Tetragonal Cs2AgInBrCl5 from first principles

This crystal was modelled from Cs2AgInCl6 (Fm-3m) by replacing 16.7% of the Cl by Br in an ordered pattern.

Structure relaxed by PBEsol in our DFT code. Also run on that structure: PBE (ABINIT).

Computing times, on virtual CPUs of a shared Intel Xeon (Granite Rapids) server
Method | k-points | One run
PBEsol (our DFT code) | 4×4×4 | 78 s on 1 CPU
PBE (ABINIT) | 4×4×4 | not given
One run is the wall time to compute the 10-atom cell from scratch, at fixed geometry with those k-points, plus any analysis of its bands, orbitals and charges, which differs between methods.

The formation energy's elemental references include the Br2 molecule.

data_Cs2AgInBrCl5
_symmetry_space_group_name_H-M 'I4mm'
_symmetry_Int_Tables_number 107
_cell_length_a 7.363
_cell_length_b 7.363
_cell_length_c 10.6
_cell_angle_alpha 90
_cell_angle_beta 90
_cell_angle_gamma 90
loop_
_atom_site_label
_atom_site_fract_x
_atom_site_fract_y
_atom_site_fract_z
Br1 0 0 0.7509
Cl1 0.2433 0.2433 0.0024
Cl2 0 0 0.2431
Ag1 0 0 0.4909
In1 0 0 0.0031
Cs1 0 0.5 0.2511

In has 1 Br at 2.67 and 5 Cl at 2.53 to 2.54 Å; Ag has 1 Br at 2.76 and 5 Cl at 2.63 to 2.68 Å.

Band gap (eV): PBEsol gives 0.59, PBE gives 0.70
Formation energy (eV/atom): PBEsol gives −1.424
Volume per atom (Å³): PBEsol gives 28.74
Bulk modulus (GPa): PBEsol gives 31
Harmonic-mean electron mass (m_e): PBEsol gives 0.238
Shear modulus (GPa): PBEsol gives 12

In PBEsol the gap is direct; the valence edge is mainly Ag d, Cl p and Br p; the conduction edge is mainly In s and Ag s.

At 0 K, PBEsol finds a vibration that is very soft or unstable. Its PBEsol energy of mixing from Cs2AgInCl6 and Cs2AgInBr6 in the Fm-3m structure is +3 meV/atom.